Relaxed structures: Y3Ag2In

Films of Y3Ag2In with (101) faces were cut to different thicknesses. Each has the bulk's composition, and bare surfaces. Indices refer to the conventional cell of the ordered crystal (P4/mmm). On the cubic axes of the simpler crystal in which Ag and In aren't told apart, (101) is of the type {310}. The in-plane lattice was held at the bulk's, and all atoms relaxed.

The (101) surface of Y3Ag2In (P4/mmm), 3.4 Å film, relaxed in r2SCAN:
6
Lattice="11.7022 0 0 0 3.6579 0 0 0 15.304" pbc="T T F"
Ag 0.982 1.829 6.356
Y 7.154 0 6.969
Y 10.582 0 7.652
In 4.731 1.829 7.652
Y 2.307 0 8.335
Ag 8.479 1.829 8.948

The (101) surface of Y3Ag2In (P4/mmm), 3.4 Å film, relaxed in PBEsol:
6
Lattice="11.6304 0 0 0 3.599 0 0 0 15.304" pbc="T T F"
Ag 1.05 1.799 6.478
Y 7.101 0 6.861
Y 10.517 0 7.652
In 4.702 1.799 7.652
Y 2.302 0 8.443
Ag 8.353 1.799 8.826

The (101) surface of Y3Ag2In (P4/mmm), 6.8 Å film, relaxed in r2SCAN:
12
Lattice="11.7022 0 0 0 3.6579 0 0 0 18.7263" pbc="T T F"
Y 7.008 0 6.672
Ag 1.342 1.829 6.707
In 4.554 1.829 7.268
Y 10.639 0 7.682
Ag 8.42 1.829 8.661
Y 2.416 0 8.777
Y 5.924 0 9.949
Ag 11.622 1.829 10.065
Y 9.404 0 11.045
In 3.787 1.829 11.459
Ag 6.999 1.829 12.02
Y 1.333 0 12.054

The (101) surface of Y3Ag2In (P4/mmm), 6.8 Å film, relaxed in PBEsol:
12
Lattice="11.6304 0 0 0 3.599 0 0 0 18.7263" pbc="T T F"
Y 6.966 0 6.698
Ag 1.338 1.799 6.771
In 4.496 1.799 7.281
Y 10.579 0 7.693
Ag 8.367 1.799 8.693
Y 2.389 0 8.822
Y 5.901 0 9.905
Ag 11.553 1.799 10.033
Y 9.341 0 11.033
In 3.794 1.799 11.446
Y 1.324 0 12.029
Ag 6.951 1.799 11.955

The (101) surface of Y3Ag2In (P4/mmm), 10.3 Å film, relaxed in r2SCAN:
18
Lattice="11.7022 0 0 0 3.6579 0 0 0 22.1486" pbc="T T F"
Y 6.983 0 6.679
Ag 1.215 1.829 6.66
In 4.55 1.829 7.405
Y 10.556 0 7.596
Y 2.303 0 8.734
Ag 8.351 1.829 8.742
Ag 11.653 1.829 9.89
Y 6.03 0 9.965
Y 9.461 0 11.074
In 3.61 1.829 11.074
Y 1.19 0 12.184
Ag 7.269 1.829 12.259
Y 4.917 0 13.415
Ag 10.571 1.829 13.406
Y 8.366 0 14.553
In 2.67 1.829 14.744
Y 0.237 0 15.47
Ag 6.005 1.829 15.488

The (101) surface of Y3Ag2In (P4/mmm), 10.3 Å film, relaxed in PBEsol:
18
Lattice="11.6304 0 0 0 3.599 0 0 0 22.1486" pbc="T T F"
Ag 1.206 1.799 6.713
Y 6.914 0 6.782
Y 10.48 0 7.59
In 4.489 1.799 7.561
Y 2.215 0 8.798
Ag 8.328 1.799 8.789
Ag 11.519 1.799 9.857
Y 6.005 0 10
Y 9.403 0 11.074
In 3.588 1.799 11.074
Y 1.17 0 12.148
Ag 7.287 1.799 12.291
Y 4.961 0 13.351
Ag 10.478 1.799 13.36
Y 8.326 0 14.559
In 2.687 1.799 14.587
Y 0.262 0 15.367
Ag 5.969 1.799 15.435

The (101) surface of Y3Ag2In (P4/mmm), 13.7 Å film, relaxed in r2SCAN:
24
Lattice="11.7022 0 0 0 3.6579 0 0 0 25.571" pbc="T T F"
Y 7.062 0 6.622
Ag 1.321 1.829 6.595
In 4.653 1.829 7.414
Y 10.662 0 7.571
Ag 8.441 1.829 8.613
Y 2.387 0 8.694
Ag 11.666 1.829 9.913
Y 6.08 0 9.956
Y 9.439 0 11.02
In 3.654 1.829 11.098
Y 1.159 0 12.124
Ag 7.127 1.829 12.307
Ag 10.675 1.829 13.264
Y 4.94 0 13.447
In 2.445 1.829 14.473
Y 8.362 0 14.551
Y 0.019 0 15.615
Ag 6.136 1.829 15.658
Y 3.712 0 16.877
Ag 9.36 1.829 16.958
Y 7.139 0 18
In 1.446 1.829 18.157
Y 10.739 0 18.949
Ag 4.779 1.829 18.976

The (101) surface of Y3Ag2In (P4/mmm), 13.7 Å film, relaxed in PBEsol:
24
Lattice="11.6304 0 0 0 3.599 0 0 0 25.571" pbc="T T F"
Y 6.99 0 6.72
Ag 1.289 1.799 6.696
In 4.575 1.799 7.507
Y 10.568 0 7.621
Ag 8.373 1.799 8.699
Y 2.318 0 8.779
Ag 11.56 1.799 9.926
Y 6.011 0 9.993
Y 9.364 0 11.05
In 3.614 1.799 11.132
Y 1.139 0 12.138
Ag 7.097 1.799 12.302
Ag 10.595 1.799 13.269
Y 4.923 0 13.433
In 2.448 1.799 14.439
Y 8.329 0 14.521
Y 0.051 0 15.578
Ag 6.133 1.799 15.645
Y 3.744 0 16.792
Ag 9.319 1.799 16.872
Y 7.125 0 17.95
In 1.487 1.799 18.064
Y 10.702 0 18.851
Ag 4.773 1.799 18.875
